Relaxed structures: TiMoGe2Si2

Biaxial strain was applied to TiMoGe2Si2 in the (100) plane. Positive strain is tensile. Indices refer to the conventional cell of the ordered crystal (C2). The atoms and the rest of the lattice relaxed, so that the only stress is the imposed one.

TiMoGe2Si2 (C2), -1.2% biaxial strain in the (100) plane, relaxed in PBEsol (GPAW):
{"group": "C2", "cell": {"a": 4.768, "b": 8.271, "c": 4.867, "beta": 118.09}, "sites": [["Ge", "2a", 0, 0.1613, 0], ["Ge", "2b", 0, 0.9079, 0.5], ["Mo", "2a", 0, 0.5005, 0], ["Si", "2a", 0, 0.8344, 0], ["Si", "2b", 0, 0.5934, 0.5], ["Ti", "2b", 0, 0.2525, 0.5]]}

TiMoGe2Si2 (C2), +1.2% biaxial strain in the (100) plane, relaxed in PBEsol (GPAW):
{"group": "C2", "cell": {"a": 4.756, "b": 8.472, "c": 4.936, "beta": 118.12}, "sites": [["Ge", "2a", 0, 0.8377, 0], ["Ge", "2b", 0, 0.5963, 0.5], ["Mo", "2a", 0, 0.4974, 0], ["Si", "2a", 0, 0.1599, 0], ["Si", "2b", 0, 0.9078, 0.5], ["Ti", "2b", 0, 0.2508, 0.5]]}

TiMoGe2Si2 (C2), +2.4% biaxial strain in the (100) plane, relaxed in PBEsol (GPAW):
{"group": "C2", "cell": {"a": 4.753, "b": 8.572, "c": 4.928, "beta": 117.23}, "sites": [["Ge", "2a", 0, 0.8376, 0], ["Ge", "2b", 0, 0.598, 0.5], ["Mo", "2a", 0, 0.4966, 0], ["Si", "2a", 0, 0.1574, 0], ["Si", "2b", 0, 0.9081, 0.5], ["Ti", "2b", 0, 0.2523, 0.5]]}

TiMoGe2Si2 (C2), +2.4% biaxial strain in the (100) plane, other dimensions held, relaxed in PBEsol (GPAW):
{"group": "C2", "cell": {"a": 4.787, "b": 8.572, "c": 4.979, "beta": 117.84}, "sites": [["Ge", "2a", 0, 0.8384, 0], ["Ge", "2b", 0, 0.5971, 0.5], ["Mo", "2a", 0, 0.4973, 0], ["Si", "2a", 0, 0.1588, 0], ["Si", "2b", 0, 0.9072, 0.5], ["Ti", "2b", 0, 0.2512, 0.5]]}
